Computed properties of Al3Sc2Au2Zn (P-4m2)

This crystal was derived from Mg3Sc2Au2Zn (P-4m2) by replacing Mg by Al.

We optimised the atoms and lattice with plane-wave r2SCAN in our DFT code, keeping the symmetry. For comparison we relaxed it with PBEsol (our DFT code) and the machine-learned potential SevenNet-l3i5.

Computing times, on virtual CPUs of a shared AMD EPYC server
Method | k-points | One run
r2SCAN (our DFT code) | 8×8×6 | 78 s on 1 CPU
r2SCAN (VASP) | 8×8×6 | not given
PBEsol (our DFT code) | 8×8×6 | 41 s on 1 CPU
OFR2 (VASP) | 8×8×6 | not given
r2SCAN+SOC (our DFT code) | 8×8×6 | 2.5 min on 4 CPUs
HSE06 (our DFT code) | 7×7×5 | 1.8 min on 4 CPUs
SevenNet-l3i5 | n/a | under 1 s on 1 CPU
One run is the wall time to compute the 8-atom cell from scratch, at fixed geometry with those k-points, plus any analysis of its bands, orbitals and charges, which differs between methods.

The cell's proportions changed by 25% as it relaxed. A machine-learned potential finds that this structure, once disturbed, distorts and gains at least 14 meV per atom. The density of states is a broadened average over interpolated bands, and can be 20% or more from the value at the Fermi level itself.

The crystal is tetragonal (P-4m2). Its primitive cell in POSCAR format:
Al3Sc2Au2Zn
1.0
4.2418 0 0
0 4.2418 0
0 0 7.6476
Al Sc Zn Au
3 2 1 2
Direct
0 0 0
0 0.5 0.747
0.5 0 0.253
0 0.5 0.2587
0.5 0 0.7413
0.5 0.5 0.5
0.5 0.5 0
0 0 0.5

Property | Method and value
Formation energy (eV/atom) | r2SCAN gives −0.514, PBEsol gives −0.514, SevenNet-l3i5 gives −0.555
Volume per atom (Å³) | r2SCAN gives 17.20, PBEsol gives 16.93, SevenNet-l3i5 gives 17.43
Bulk modulus (GPa) | PBEsol gives 107, SevenNet-l3i5 gives 99
Density of states at E_F (states/eV per atom) | r2SCAN gives 0.35, PBEsol gives 0.38
Highest phonon at Γ (cm⁻¹) | PBEsol gives 305, SevenNet-l3i5 gives 264

It has no band gap in r2SCAN. It has none in HSE06 either.

At 0 K, PBEsol finds no imaginary vibration at the zone centre, though SevenNet-l3i5 finds it unstable, with imaginary vibration in a supercell of 32 atoms (down to 61i cm⁻¹).